Relaxed structures: Co3Ge2

In Co3Ge2, every Ge atom was replaced by Al or Si. Each began in the structure of Co3Ge2, and the atoms and the lattice relaxed within its symmetry.

Co3Ge2 (R-3m), spin-polarized, relaxed in PBEsol (VASP):
{"group": "R-3m", "cell": {"a": 4.937, "c": 17.615}, "sites": [["Co", "18h", 0.0028, 0.5014, 0.1071], ["Ge", "6c", 0, 0, 0.1134], ["Ge", "6c", 0, 0, 0.333]]}

Co3Si2 (R-3m), held on the lattice of Co3Ge2, spin-polarized, relaxed in PBEsol (VASP):
{"group": "R-3m", "cell": {"a": 4.937, "c": 17.616}, "sites": [["Co", "18h", 0.0029, 0.5014, 0.1049], ["Si", "6c", 0, 0, 0.1191], ["Si", "6c", 0, 0, 0.3325]]}
